Relaxed structures from a DFT study of S on Ge's site in Ge (Fd-3m)

They can include metastable forms and reference structures, such as a clean host or a free molecule. Learned potentials proposed many of the starting structures, and made any amorphous part.

A periodic cell (Ge127S, charge -1, net moment 1 μB), relaxed in r2SCAN with forces of up to 0.16 eV/Å left:
128
Lattice="11.353 -11.353 0 11.353 0 11.353 0 -11.353 11.353" pbc="T T T"
S 11.526 -11.177 1.547
Ge 7.832 -6.411 2.105
Ge 4.942 -3.521 2.104
Ge 10.592 -9.192 2.296
Ge 2.157 -0.763 2.294
Ge 6.392 -7.803 3.544
Ge 3.55 -4.961 3.543
Ge 12.054 -13.55 3.632
Ge 9.156 -10.649 3.631
Ge 4.976 -6.377 4.947
Ge 7.805 -3.548 4.944
Ge 10.637 -12.067 4.985
Ge 7.75 -9.223 5.01
Ge 13.495 -9.212 4.994
Ge 10.646 -6.387 4.952
Ge 2.13 -3.603 5.009
Ge 4.965 -0.707 4.951
Ge 12.059 -16.354 6.417
Ge 9.223 -13.483 6.407
Ge 14.903 -13.486 6.382
Ge 6.352 -10.647 6.417
Ge 12.063 -10.643 6.397
Ge 3.557 -7.796 6.376
Ge 9.221 -7.802 6.383
Ge 6.392 -4.961 6.381
Ge 10.643 -14.912 7.808
Ge 7.795 -12.063 7.808
Ge 13.488 -12.066 7.803
Ge 4.94 -9.227 7.812
Ge 10.641 -9.218 7.803
Ge 16.329 -9.224 7.805
Ge 2.125 -6.413 7.814
Ge 7.811 -6.38 7.8
Ge 13.484 -6.376 7.806
Ge 4.973 -3.542 7.799
Ge 10.647 -3.542 7.787
Ge 7.812 -0.707 7.789
Ge 9.227 -16.335 9.23
Ge 14.909 -16.329 9.214
Ge 6.372 -13.477 9.23
Ge 12.066 -13.487 9.225
Ge 17.752 -13.481 9.22
Ge 9.219 -10.64 9.226
Ge 14.907 -10.644 9.226
Ge 6.376 -7.797 9.215
Ge 12.063 -7.8 9.226
Ge 9.226 -4.954 9.219
Ge 12.149 -19.219 9.268
Ge 3.487 -10.557 9.264
Ge 10.69 -17.759 10.598
Ge 7.8 -14.906 10.634
Ge 13.489 -14.908 10.632
Ge 10.642 -12.064 10.633
Ge 16.332 -12.063 10.637
Ge 4.947 -12.013 10.596
Ge 7.797 -9.216 10.633
Ge 13.482 -9.225 10.637
Ge 19.173 -9.236 10.626
Ge 4.952 -6.4 10.649
Ge 10.644 -6.375 10.636
Ge 16.323 -6.384 10.63
Ge 7.805 -3.549 10.643
Ge 13.471 -3.534 10.626
Ge 10.68 -0.678 10.585
Ge 1.892 -9.463 10.809
Ge 14.825 -19.233 11.94
Ge 9.28 -19.182 12.03
Ge 17.733 -16.326 12.049
Ge 20.595 -13.464 12.005
Ge 3.524 -13.425 12.028
Ge 6.383 -16.323 12.063
Ge 12.068 -16.331 12.057
Ge 9.221 -13.485 12.058
Ge 14.908 -13.486 12.056
Ge 6.375 -10.639 12.057
Ge 12.061 -10.647 12.061
Ge 17.751 -10.642 12.062
Ge 9.22 -7.798 12.056
Ge 14.904 -7.803 12.057
Ge 12.064 -4.956 12.062
Ge 13.528 -17.756 13.425
Ge 4.949 -9.179 13.424
Ge 10.65 -14.903 13.465
Ge 16.33 -14.903 13.474
Ge 7.803 -12.056 13.466
Ge 13.488 -12.066 13.471
Ge 19.179 -12.065 13.462
Ge 10.641 -9.219 13.469
Ge 16.325 -9.223 13.47
Ge 7.802 -6.377 13.474
Ge 13.484 -6.381 13.47
Ge 10.64 -3.528 13.462
Ge 14.932 -21.937 14.911
Ge 17.733 -19.16 14.887
Ge 12.124 -19.125 14.914
Ge 9.228 -16.325 14.885
Ge 14.9 -16.326 14.887
Ge 20.583 -16.309 14.89
Ge 6.38 -13.478 14.885
Ge 12.063 -13.483 14.894
Ge 17.751 -13.476 14.89
Ge 9.224 -10.643 14.894
Ge 14.904 -10.64 14.895
Ge 12.065 -7.803 14.894
Ge 16.324 -17.736 16.309
Ge 13.482 -14.907 16.306
Ge 19.166 -14.894 16.314
Ge 10.65 -12.057 16.309
Ge 16.326 -12.064 16.305
Ge 7.799 -9.224 16.306
Ge 13.485 -9.22 16.31
Ge 10.642 -6.381 16.306
Ge 17.735 -22.001 17.733
Ge 20.583 -19.163 17.727
Ge 12.059 -16.326 17.732
Ge 17.743 -16.317 17.736
Ge 9.225 -13.481 17.724
Ge 14.899 -13.477 17.726
Ge 12.067 -10.639 17.738
Ge 14.915 -19.144 17.757
Ge 19.165 -17.741 19.142
Ge 16.319 -14.894 19.142
Ge 13.517 -12.036 19.149
Ge 10.671 -9.189 19.151
Ge 20.591 -21.982 20.54
Ge 12.079 -13.472 20.538
Ge 17.753 -19.157 20.577
Ge 14.904 -16.306 20.577

A periodic cell (Ge127S, charge +2), relaxed in r2SCAN:
128
Lattice="11.353 -11.353 0 11.353 0 11.353 0 -11.353 11.353" pbc="T T T"
Ge 7.805 -6.387 2.145
Ge 4.971 -3.553 2.147
Ge 10.592 -9.172 2.174
Ge 2.185 -0.764 2.181
Ge 6.377 -7.813 3.54
Ge 3.542 -4.977 3.542
Ge 12.02 -13.493 3.558
Ge 9.215 -10.686 3.556
Ge 10.643 -12.065 4.995
Ge 7.807 -9.21 4.966
Ge 13.483 -9.224 4.996
Ge 4.971 -6.385 4.965
Ge 10.63 -6.388 4.966
Ge 2.145 -3.55 4.968
Ge 7.804 -3.554 4.964
Ge 4.969 -0.725 4.967
Ge 12.051 -16.32 6.385
Ge 9.215 -13.489 6.395
Ge 14.897 -13.478 6.392
Ge 6.388 -10.654 6.385
Ge 12.062 -10.644 6.402
Ge 3.545 -7.809 6.374
Ge 9.228 -7.809 6.393
Ge 6.387 -4.968 6.383
Ge 10.647 -14.898 7.81
Ge 7.809 -12.06 7.812
Ge 13.483 -12.065 7.816
Ge 4.968 -9.211 7.803
Ge 10.643 -9.225 7.817
Ge 16.316 -9.23 7.81
Ge 2.146 -6.387 7.803
Ge 7.804 -6.385 7.803
Ge 13.479 -6.391 7.812
Ge 4.97 -3.552 7.802
Ge 10.628 -3.55 7.802
Ge 7.805 -0.727 7.803
Ge 12.023 -19.147 9.213
Ge 9.216 -16.311 9.216
Ge 14.898 -16.313 9.227
Ge 6.394 -13.49 9.218
Ge 12.061 -13.481 9.228
Ge 17.731 -13.479 9.226
Ge 3.558 -10.682 9.215
Ge 9.227 -10.646 9.23
Ge 14.897 -10.642 9.229
Ge 6.392 -7.808 9.226
Ge 12.064 -7.808 9.229
Ge 9.227 -4.974 9.227
Ge 10.643 -17.714 10.641
Ge 7.811 -14.897 10.649
Ge 13.485 -14.893 10.645
Ge 4.993 -12.064 10.643
Ge 10.648 -12.062 10.646
Ge 16.312 -12.066 10.644
Ge 2.165 -9.187 10.601
Ge 7.814 -9.222 10.644
Ge 13.478 -9.23 10.647
Ge 19.131 -9.224 10.642
Ge 4.966 -6.388 10.63
Ge 10.641 -6.396 10.645
Ge 16.314 -6.392 10.649
Ge 13.482 -3.573 10.643
Ge 7.806 -3.547 10.63
Ge 10.601 -0.75 10.596
Ge 9.21 -19.145 12.019
Ge 3.562 -13.496 12.022
S 12.066 -21.997 12.071
Ge 14.906 -19.153 12.1
Ge 6.387 -16.321 12.05
Ge 12.065 -16.308 12.061
Ge 17.738 -16.32 12.072
Ge 9.229 -13.478 12.061
Ge 14.899 -13.479 12.068
Ge 20.57 -13.488 12.101
Ge 6.399 -10.642 12.061
Ge 12.062 -10.645 12.062
Ge 17.726 -10.646 12.062
Ge 9.226 -7.807 12.068
Ge 14.895 -7.81 12.06
Ge 12.061 -4.981 12.061
Ge 13.486 -17.715 13.484
Ge 10.649 -14.892 13.481
Ge 16.317 -14.9 13.482
Ge 7.816 -12.061 13.481
Ge 13.479 -12.061 13.479
Ge 19.133 -12.067 13.485
Ge 4.992 -9.223 13.483
Ge 10.647 -9.229 13.478
Ge 16.309 -9.229 13.48
Ge 7.807 -6.39 13.482
Ge 13.478 -6.397 13.482
Ge 10.641 -3.574 13.483
Ge 14.911 -21.954 14.912
Ge 17.745 -19.151 14.909
Ge 12.105 -19.149 14.91
Ge 9.232 -16.314 14.892
Ge 14.909 -16.314 14.911
Ge 20.568 -16.327 14.91
Ge 6.396 -13.477 14.894
Ge 12.068 -13.478 14.899
Ge 17.73 -13.491 14.911
Ge 9.229 -10.64 14.898
Ge 14.897 -10.649 14.899
Ge 12.057 -7.81 14.899
Ge 16.324 -17.738 16.326
Ge 13.481 -14.898 16.318
Ge 19.156 -14.904 16.326
Ge 10.646 -12.062 16.313
Ge 16.316 -12.062 16.32
Ge 7.811 -9.227 16.318
Ge 13.481 -9.227 16.312
Ge 10.645 -6.392 16.319
Ge 17.739 -21.985 17.737
Ge 14.908 -19.15 17.747
Ge 20.568 -19.15 17.735
Ge 12.074 -16.322 17.738
Ge 17.739 -16.32 17.744
Ge 9.226 -13.48 17.726
Ge 14.908 -13.491 17.735
Ge 12.063 -10.644 17.728
Ge 13.484 -12.065 19.137
Ge 10.643 -9.225 19.135
Ge 19.156 -17.74 19.162
Ge 16.322 -14.904 19.161
Ge 20.564 -21.957 20.565
Ge 17.728 -19.151 20.57
Ge 14.907 -16.328 20.571
Ge 12.1 -13.493 20.567

A periodic cell (Ge127S), relaxed in r2SCAN with forces of up to 0.11 eV/Å left:
128
Lattice="11.353 -11.353 0 11.353 0 11.353 0 -11.353 11.353" pbc="T T T"
Ge 7.803 -6.386 2.14
Ge 4.968 -3.551 2.139
Ge 10.587 -9.17 2.18
Ge 2.184 -0.767 2.18
Ge 12.054 -13.488 3.557
Ge 9.219 -10.651 3.558
Ge 6.385 -7.806 3.554
Ge 3.547 -4.967 3.554
Ge 10.645 -12.064 4.977
Ge 7.803 -9.224 4.975
Ge 13.482 -9.225 4.976
Ge 4.968 -6.386 4.979
Ge 10.641 -6.387 4.974
Ge 7.799 -3.554 4.979
Ge 2.131 -3.549 4.973
Ge 4.967 -0.713 4.974
Ge 12.063 -16.32 6.394
Ge 9.223 -13.485 6.389
Ge 14.896 -13.478 6.389
Ge 6.385 -10.644 6.394
Ge 12.062 -10.643 6.391
Ge 3.547 -7.806 6.396
Ge 9.226 -7.809 6.389
Ge 6.383 -4.97 6.403
Ge 10.643 -14.902 7.811
Ge 7.806 -12.068 7.811
Ge 13.48 -12.063 7.815
Ge 4.965 -9.227 7.815
Ge 10.643 -9.229 7.815
Ge 16.317 -9.226 7.811
Ge 2.129 -6.389 7.816
Ge 7.809 -6.393 7.816
Ge 13.481 -6.39 7.812
Ge 4.963 -3.545 7.815
Ge 10.643 -3.548 7.814
Ge 7.806 -0.713 7.814
Ge 12.049 -19.156 9.225
Ge 9.218 -16.318 9.224
Ge 14.899 -16.323 9.232
Ge 6.388 -13.489 9.225
Ge 12.059 -13.481 9.231
Ge 17.742 -13.481 9.234
Ge 3.549 -10.657 9.226
Ge 9.222 -10.649 9.231
Ge 14.898 -10.642 9.232
Ge 6.38 -7.807 9.232
Ge 12.062 -7.808 9.23
Ge 9.225 -4.964 9.231
Ge 10.641 -17.732 10.648
Ge 4.975 -12.068 10.648
Ge 2.156 -9.197 10.609
Ge 19.147 -9.222 10.646
Ge 10.642 -6.391 10.649
Ge 13.484 -3.561 10.647
Ge 10.61 -0.745 10.606
Ge 7.805 -14.905 10.651
Ge 13.482 -14.9 10.651
Ge 10.641 -12.066 10.656
Ge 16.316 -12.066 10.65
Ge 7.807 -9.226 10.65
Ge 13.481 -9.225 10.655
Ge 4.959 -6.393 10.653
Ge 16.32 -6.389 10.653
Ge 7.81 -3.546 10.653
S 12.056 -21.992 12.03
Ge 14.893 -19.164 12.078
Ge 9.211 -19.149 12.054
Ge 6.385 -16.321 12.068
Ge 12.06 -16.316 12.067
Ge 17.738 -16.322 12.065
Ge 3.557 -13.496 12.054
Ge 9.22 -13.485 12.07
Ge 14.899 -13.482 12.072
Ge 20.578 -13.478 12.078
Ge 6.388 -10.646 12.065
Ge 12.061 -10.644 12.071
Ge 17.733 -10.642 12.065
Ge 9.224 -7.807 12.071
Ge 14.9 -7.805 12.071
Ge 12.063 -4.974 12.066
Ge 13.478 -17.736 13.487
Ge 10.642 -14.902 13.493
Ge 16.323 -14.904 13.489
Ge 7.804 -12.065 13.491
Ge 13.48 -12.065 13.493
Ge 19.153 -12.058 13.487
Ge 4.972 -9.229 13.488
Ge 10.643 -9.227 13.494
Ge 16.319 -9.226 13.492
Ge 7.804 -6.387 13.488
Ge 13.481 -6.389 13.492
Ge 10.647 -3.554 13.485
Ge 14.905 -21.991 14.911
Ge 12.068 -19.154 14.91
Ge 17.74 -19.159 14.906
Ge 9.222 -16.32 14.909
Ge 14.899 -16.318 14.904
Ge 20.577 -16.322 14.904
Ge 6.384 -13.483 14.907
Ge 12.06 -13.482 14.911
Ge 17.738 -13.479 14.904
Ge 9.222 -10.646 14.909
Ge 14.899 -10.645 14.91
Ge 12.06 -7.806 14.91
Ge 16.317 -17.743 16.321
Ge 13.481 -14.904 16.329
Ge 19.16 -14.9 16.32
Ge 10.64 -12.067 16.332
Ge 16.322 -12.064 16.328
Ge 7.802 -9.228 16.328
Ge 13.482 -9.226 16.332
Ge 10.644 -6.384 16.329
Ge 17.738 -21.997 17.747
Ge 14.901 -19.157 17.744
Ge 20.572 -19.156 17.739
Ge 12.061 -16.32 17.747
Ge 17.738 -16.321 17.733
Ge 9.22 -13.486 17.748
Ge 14.903 -13.486 17.74
Ge 12.06 -10.646 17.743
Ge 19.155 -17.739 19.159
Ge 16.322 -14.907 19.16
Ge 13.484 -12.067 19.158
Ge 10.64 -9.225 19.157
Ge 20.571 -21.985 20.579
Ge 17.732 -19.153 20.576
Ge 14.905 -16.327 20.578
Ge 12.075 -13.486 20.579

A periodic cell (Ge127S, charge -2), relaxed in r2SCAN:
128
Lattice="11.353 -11.353 0 11.353 0 11.353 0 -11.353 11.353" pbc="T T T"
Ge 7.843 -6.414 2.111
Ge 4.942 -3.512 2.112
Ge 10.556 -9.169 2.326
Ge 2.187 -0.802 2.327
Ge 6.396 -7.806 3.533
Ge 3.548 -4.958 3.532
Ge 11.998 -13.545 3.578
Ge 9.162 -10.71 3.574
Ge 4.974 -6.381 4.949
Ge 10.641 -12.066 4.992
Ge 7.801 -9.23 4.967
Ge 13.494 -9.215 4.992
Ge 2.126 -3.556 4.969
Ge 7.8 -3.556 4.968
Ge 10.629 -6.308 5.056
Ge 5.048 -0.725 5.055
Ge 12.065 -16.323 6.377
Ge 9.214 -13.492 6.392
Ge 14.909 -13.496 6.396
Ge 6.384 -10.642 6.375
Ge 12.068 -10.638 6.396
Ge 3.556 -7.796 6.373
Ge 9.209 -7.797 6.397
Ge 6.381 -4.97 6.391
Ge 10.641 -14.912 7.806
Ge 7.796 -12.068 7.805
Ge 13.485 -12.07 7.811
Ge 4.977 -9.23 7.786
Ge 10.636 -9.223 7.812
Ge 16.334 -9.219 7.825
Ge 2.124 -6.379 7.788
Ge 7.795 -6.387 7.827
Ge 13.486 -6.375 7.826
Ge 4.966 -3.558 7.828
Ge 10.654 -3.486 7.866
Ge 7.867 -0.702 7.864
Ge 12.128 -19.201 9.187
Ge 9.227 -16.338 9.226
Ge 14.903 -16.348 9.23
Ge 6.367 -13.477 9.226
Ge 12.062 -13.492 9.225
Ge 17.759 -13.494 9.229
Ge 3.501 -10.578 9.182
Ge 9.213 -10.645 9.226
Ge 14.908 -10.649 9.228
Ge 6.358 -7.802 9.229
Ge 12.054 -7.798 9.23
Ge 9.212 -4.947 9.228
Ge 10.691 -17.77 10.59
Ge 7.801 -14.905 10.633
Ge 13.479 -14.922 10.644
Ge 10.638 -12.07 10.643
Ge 16.331 -12.073 10.647
Ge 4.934 -12.015 10.588
Ge 19.191 -9.268 10.607
Ge 7.786 -9.228 10.644
Ge 13.479 -9.228 10.641
Ge 10.633 -6.377 10.649
Ge 16.326 -6.381 10.646
Ge 13.44 -3.516 10.605
Ge 1.817 -9.538 10.669
Ge 4.887 -6.468 10.685
Ge 7.796 -3.56 10.684
Ge 10.948 -0.403 10.902
Ge 20.651 -13.404 11.933
Ge 14.732 -19.326 11.958
Ge 9.27 -19.198 12.006
Ge 17.694 -16.363 12.039
Ge 3.51 -13.438 12.005
Ge 6.391 -16.315 12.073
Ge 12.058 -16.346 12.06
Ge 9.216 -13.489 12.06
Ge 14.902 -13.497 12.057
Ge 6.358 -10.646 12.059
Ge 12.058 -10.648 12.062
Ge 17.755 -10.645 12.058
Ge 9.207 -7.804 12.058
Ge 14.9 -7.804 12.057
Ge 12.058 -4.947 12.057
S 12.59 -21.474 13.357
Ge 19.167 -12.125 13.435
Ge 10.582 -3.537 13.437
Ge 13.473 -17.801 13.459
Ge 10.642 -14.914 13.474
Ge 16.311 -14.932 13.483
Ge 7.793 -12.064 13.474
Ge 13.482 -12.076 13.476
Ge 4.905 -9.233 13.46
Ge 10.632 -9.225 13.478
Ge 16.325 -9.228 13.472
Ge 7.775 -6.396 13.483
Ge 13.476 -6.379 13.47
Ge 17.704 -19.186 14.88
Ge 14.873 -16.355 14.878
Ge 9.222 -16.321 14.906
Ge 20.566 -16.325 14.881
Ge 6.386 -13.485 14.906
Ge 12.056 -13.491 14.896
Ge 17.733 -13.492 14.881
Ge 9.215 -10.651 14.897
Ge 14.899 -10.644 14.889
Ge 12.063 -7.806 14.889
Ge 14.99 -22.021 15.016
Ge 12.04 -19.069 15.016
Ge 16.311 -17.75 16.317
Ge 13.479 -14.92 16.312
Ge 19.152 -14.908 16.313
Ge 10.644 -12.066 16.32
Ge 16.322 -12.07 16.308
Ge 7.789 -9.228 16.312
Ge 13.484 -9.223 16.315
Ge 10.638 -6.384 16.308
Ge 20.576 -19.17 17.719
Ge 17.732 -16.327 17.733
Ge 9.222 -13.485 17.742
Ge 14.89 -13.485 17.719
Ge 12.063 -10.641 17.735
Ge 17.797 -22 17.806
Ge 14.904 -19.154 17.769
Ge 12.059 -16.262 17.806
Ge 19.161 -17.747 19.146
Ge 16.314 -14.899 19.147
Ge 13.489 -12.077 19.15
Ge 10.631 -9.218 19.154
Ge 20.697 -22.062 20.639
Ge 17.759 -19.161 20.59
Ge 14.898 -16.301 20.589
Ge 11.998 -13.357 20.638

A periodic cell (Ge127S, charge -1, net moment 1 μB), relaxed in r2SCAN with forces of up to 0.15 eV/Å left:
128
Lattice="11.353 -11.353 0 11.353 0 11.353 0 -11.353 11.353" pbc="T T T"
S 11.513 -11.191 1.306
Ge 7.83 -6.402 2.116
Ge 4.952 -3.525 2.118
Ge 10.578 -9.217 2.236
Ge 2.138 -0.777 2.235
Ge 6.395 -7.804 3.542
Ge 3.548 -4.957 3.543
Ge 12.055 -13.536 3.613
Ge 9.169 -10.651 3.614
Ge 10.651 -6.399 4.943
Ge 4.957 -0.704 4.945
Ge 10.638 -12.07 4.987
Ge 7.77 -9.223 5.002
Ge 13.489 -9.219 4.984
Ge 4.975 -6.379 4.951
Ge 2.131 -3.583 5.002
Ge 7.808 -3.546 4.956
Ge 12.062 -16.34 6.404
Ge 9.22 -13.485 6.403
Ge 14.902 -13.478 6.378
Ge 6.362 -10.642 6.405
Ge 12.062 -10.643 6.394
Ge 3.558 -7.793 6.378
Ge 9.227 -7.803 6.378
Ge 6.391 -4.96 6.378
Ge 10.645 -14.91 7.81
Ge 7.797 -12.062 7.81
Ge 13.488 -12.064 7.807
Ge 4.959 -9.221 7.809
Ge 10.643 -9.22 7.808
Ge 16.329 -9.222 7.805
Ge 2.133 -6.391 7.806
Ge 7.818 -6.378 7.797
Ge 13.484 -6.378 7.806
Ge 4.976 -3.536 7.797
Ge 10.651 -3.535 7.802
Ge 7.819 -0.702 7.801
Ge 9.231 -16.33 9.232
Ge 14.912 -16.317 9.21
Ge 6.375 -13.474 9.233
Ge 12.067 -13.486 9.223
Ge 17.751 -13.477 9.22
Ge 9.219 -10.638 9.224
Ge 14.907 -10.64 9.223
Ge 6.388 -7.793 9.21
Ge 12.065 -7.799 9.224
Ge 9.227 -4.955 9.22
Ge 12.172 -19.202 9.261
Ge 3.498 -10.534 9.264
Ge 10.693 -17.76 10.602
Ge 7.802 -14.905 10.639
Ge 13.489 -14.909 10.638
Ge 10.644 -12.064 10.635
Ge 16.327 -12.065 10.64
Ge 4.946 -12.014 10.602
Ge 7.798 -9.218 10.639
Ge 13.485 -9.223 10.642
Ge 19.166 -9.231 10.64
Ge 4.963 -6.391 10.639
Ge 10.642 -6.38 10.641
Ge 16.323 -6.384 10.637
Ge 7.782 -3.573 10.644
Ge 13.477 -3.543 10.641
Ge 10.573 -0.785 10.602
Ge 1.943 -9.405 10.816
Ge 14.854 -19.203 11.946
Ge 9.266 -19.169 12.028
Ge 3.537 -13.441 12.028
Ge 6.385 -16.32 12.063
Ge 12.067 -16.33 12.057
Ge 17.722 -16.335 12.055
Ge 9.222 -13.482 12.056
Ge 14.904 -13.485 12.057
Ge 20.539 -13.521 12.058
Ge 6.374 -10.637 12.057
Ge 12.061 -10.642 12.056
Ge 17.744 -10.647 12.062
Ge 9.22 -7.8 12.058
Ge 14.905 -7.801 12.059
Ge 12.059 -4.962 12.063
Ge 13.529 -17.755 13.433
Ge 4.952 -9.178 13.433
Ge 10.651 -14.901 13.47
Ge 16.323 -14.906 13.48
Ge 7.806 -12.055 13.47
Ge 13.487 -12.061 13.474
Ge 19.16 -12.068 13.485
Ge 10.646 -9.219 13.476
Ge 16.327 -9.224 13.478
Ge 7.801 -6.383 13.48
Ge 13.485 -6.382 13.478
Ge 10.641 -3.549 13.486
Ge 14.91 -21.946 14.882
Ge 12.113 -19.151 14.88
Ge 17.734 -19.16 14.892
Ge 9.231 -16.32 14.889
Ge 14.897 -16.324 14.893
Ge 20.577 -16.324 14.901
Ge 6.386 -13.473 14.888
Ge 12.064 -13.478 14.893
Ge 17.736 -13.484 14.9
Ge 9.225 -10.64 14.894
Ge 14.904 -10.641 14.896
Ge 12.067 -7.803 14.897
Ge 16.324 -17.736 16.315
Ge 13.483 -14.901 16.314
Ge 19.162 -14.9 16.323
Ge 10.651 -12.055 16.315
Ge 16.319 -12.065 16.32
Ge 7.806 -9.222 16.315
Ge 13.489 -9.22 16.318
Ge 10.645 -6.389 16.32
Ge 17.735 -21.997 17.729
Ge 20.585 -19.166 17.741
Ge 14.909 -19.148 17.746
Ge 12.06 -16.323 17.728
Ge 17.74 -16.319 17.74
Ge 9.229 -13.476 17.73
Ge 14.894 -13.475 17.739
Ge 12.068 -10.639 17.74
Ge 19.168 -17.739 19.154
Ge 16.322 -14.893 19.154
Ge 13.522 -12.018 19.167
Ge 10.691 -9.187 19.169
Ge 20.603 -21.968 20.56
Ge 17.749 -19.155 20.576
Ge 14.903 -16.309 20.576
Ge 12.092 -13.458 20.559

A periodic cell (Ge127S, charge +1, net moment 1 μB), relaxed in r2SCAN with forces of up to 0.13 eV/Å left:
128
Lattice="11.353 -11.353 0 11.353 0 11.353 0 -11.353 11.353" pbc="T T T"
Ge 7.802 -6.385 2.143
Ge 4.97 -3.554 2.142
Ge 10.582 -9.162 2.182
Ge 2.192 -0.772 2.183
Ge 12.044 -13.496 3.557
Ge 9.21 -10.663 3.557
Ge 6.379 -7.808 3.552
Ge 3.545 -4.973 3.551
Ge 10.651 -12.056 4.976
Ge 7.805 -9.214 4.975
Ge 13.478 -9.229 4.977
Ge 4.966 -6.388 4.978
Ge 10.632 -6.387 4.975
Ge 2.14 -3.55 4.975
Ge 7.805 -3.548 4.977
Ge 4.968 -0.721 4.975
Ge 12.059 -16.323 6.39
Ge 9.225 -13.48 6.381
Ge 14.902 -13.484 6.397
Ge 6.383 -10.646 6.39
Ge 12.064 -10.642 6.399
Ge 3.541 -7.812 6.388
Ge 9.222 -7.804 6.398
Ge 6.386 -4.968 6.392
Ge 10.647 -14.894 7.802
Ge 7.813 -12.06 7.803
Ge 13.484 -12.065 7.813
Ge 4.966 -9.217 7.813
Ge 10.643 -9.224 7.814
Ge 16.314 -9.228 7.805
Ge 2.138 -6.389 7.813
Ge 7.801 -6.384 7.815
Ge 13.479 -6.393 7.806
Ge 4.97 -3.554 7.814
Ge 10.636 -3.549 7.814
Ge 7.805 -0.719 7.814
Ge 12.033 -19.153 9.218
Ge 9.219 -16.311 9.212
Ge 14.897 -16.319 9.234
Ge 6.394 -13.485 9.213
Ge 12.06 -13.48 9.227
Ge 17.736 -13.481 9.234
Ge 3.552 -10.672 9.218
Ge 9.226 -10.646 9.228
Ge 14.898 -10.642 9.229
Ge 6.387 -7.809 9.234
Ge 12.065 -7.809 9.229
Ge 9.226 -4.97 9.234
Ge 10.638 -17.72 10.64
Ge 7.805 -14.902 10.642
Ge 13.483 -14.895 10.646
Ge 4.985 -12.068 10.642
Ge 10.645 -12.064 10.648
Ge 16.314 -12.064 10.646
Ge 2.159 -9.194 10.602
Ge 7.813 -9.225 10.647
Ge 19.141 -9.221 10.642
Ge 4.964 -6.391 10.64
Ge 10.644 -6.394 10.647
Ge 16.317 -6.389 10.644
Ge 13.486 -3.565 10.643
Ge 7.807 -3.547 10.641
Ge 10.61 -0.743 10.598
Ge 13.479 -9.229 10.65
S 12.062 -21.992 12.031
Ge 9.21 -19.143 12.04
Ge 3.564 -13.496 12.042
Ge 14.901 -19.157 12.088
Ge 6.386 -16.322 12.06
Ge 12.062 -16.312 12.062
Ge 17.738 -16.321 12.068
Ge 9.223 -13.483 12.059
Ge 14.899 -13.48 12.069
Ge 20.575 -13.483 12.086
Ge 6.394 -10.644 12.062
Ge 12.061 -10.646 12.067
Ge 17.73 -10.642 12.062
Ge 9.225 -7.806 12.069
Ge 14.899 -7.807 12.062
Ge 12.064 -4.976 12.062
Ge 13.483 -17.724 13.483
Ge 10.642 -14.898 13.483
Ge 16.321 -14.9 13.482
Ge 7.81 -12.066 13.482
Ge 13.479 -12.064 13.485
Ge 19.144 -12.062 13.481
Ge 4.982 -9.224 13.482
Ge 10.643 -9.229 13.484
Ge 16.315 -9.225 13.484
Ge 7.807 -6.386 13.483
Ge 13.483 -6.392 13.484
Ge 10.645 -3.563 13.481
Ge 14.915 -21.977 14.91
Ge 17.744 -19.154 14.904
Ge 12.083 -19.144 14.908
Ge 9.225 -16.315 14.904
Ge 14.907 -16.316 14.904
Ge 20.575 -16.323 14.904
Ge 6.39 -13.48 14.903
Ge 12.062 -13.484 14.902
Ge 17.737 -13.485 14.904
Ge 9.223 -10.645 14.901
Ge 14.899 -10.647 14.9
Ge 12.06 -7.808 14.9
Ge 16.323 -17.739 16.319
Ge 13.481 -14.905 16.319
Ge 19.161 -14.899 16.319
Ge 10.644 -12.064 16.318
Ge 16.324 -12.06 16.318
Ge 7.805 -9.228 16.319
Ge 13.481 -9.226 16.316
Ge 10.648 -6.386 16.318
Ge 17.741 -21.994 17.743
Ge 14.903 -19.155 17.736
Ge 20.57 -19.15 17.727
Ge 12.065 -16.319 17.743
Ge 17.741 -16.318 17.734
Ge 9.229 -13.477 17.743
Ge 14.909 -13.488 17.726
Ge 12.063 -10.644 17.733
Ge 13.489 -12.069 19.139
Ge 10.639 -9.219 19.138
Ge 19.157 -17.738 19.154
Ge 16.323 -14.902 19.153
Ge 20.572 -21.968 20.569
Ge 17.731 -19.153 20.567
Ge 14.906 -16.326 20.567
Ge 12.091 -13.486 20.57
